Computed properties of MgIn2S4 (I-42m)

MgIn2S4 was derived from MgIn2Se4 (I-42m) by replacing Se by S.

r2SCAN: meta-GGA DFT (our DFT code), gave the structure
HSE06: hybrid DFT (our DFT code), at the r2SCAN geometry
PBEsol: plane-wave DFT (our DFT code), relaxed for itself

Computing times, on virtual CPUs of a shared Intel Xeon server
Method | k-points | One run
r2SCAN (our DFT code) | 6×6×6 | 97 s on 1 CPU
PBEsol (our DFT code) | 6×6×6 | 57 s on 1 CPU
r2SCAN+D3(BJ) (our DFT code) | 6×6×6 | 56 s on 1 CPU
TASK (GPAW) | 6×6×6 | not given
DSH (VASP) | 3×3×3 | not given
HSE06 (our DFT code) | 3×3×3 | 68 s on 1 CPU
One run is the wall time to compute the 7-atom cell from scratch, at fixed geometry with those k-points, plus any analysis of its bands, orbitals and charges, which differs between methods. One run of DSH (VASP) leaves out the run for its permittivity.

The formation energy's elemental references include the S8 molecule.

Property | r2SCAN | HSE06 | PBEsol
Band gap (eV) | 2.20 | 2.77 | 1.64
Formation energy (eV/atom) | −1.025 | n/a | −0.814
Volume per atom (Å³) | 25.43 | n/a | 24.67
Mean static permittivity | 8.2 | n/a | 8.9
Bulk modulus (GPa) | n/a | n/a | 32
Harmonic-mean electron mass (m_e) | 0.231 | n/a | 0.196

In r2SCAN the gap is direct; the valence edge is mainly S p; the conduction edge is mainly In s, S p and S s. The hybrid DSH in the program VASP disagrees on the band gap, giving 3.48 eV.

A sample of this composition has been made, with a cell that fits Fd-3m (quoted by Brik et al., 2014).

At 0 K, r2SCAN finds no imaginary vibration at the zone centre.

The crystal is tetragonal (I-42m). Its primitive cell in POSCAR format:
MgIn2S4
1.0
-2.4314 6.5112 0
-6.9502 0.0479 0
4.6908 -3.2796 3.9432
Mg S In
1 4 2
Direct
0 0 0
0.1399 0.6225 0
0.3775 0.3775 0.5174
0.6225 0.1399 0
0.8601 0.8601 0.4826
0.25 0.75 0.5
0.75 0.25 0.5

Mg has 4 S at 2.45 Å; In has 4 S at 2.48 Å.